Relaxed structures: TaAs2

Superlattices of TaAs2 and TaP2 were built with (010) interfaces. Each has n planes of As and then n of P, and n was varied. Each stands free: its atoms and lattice relaxed, so the two kinds of layer share one in-plane lattice. The two pure crystals are given unstrained, in the same structure.

TaP2 (C2/m), relaxed in PBE (GPAW):
{"group": "C2/m", "cell": {"a": 8.905, "b": 3.292, "c": 7.547, "beta": 119.29}, "sites": [["P", "4i", 0.0961, 0.5, 0.8985], ["P", "4i", 0.1332, 0, 0.525], ["Ta", "4i", 0.1602, 0, 0.2001]]}
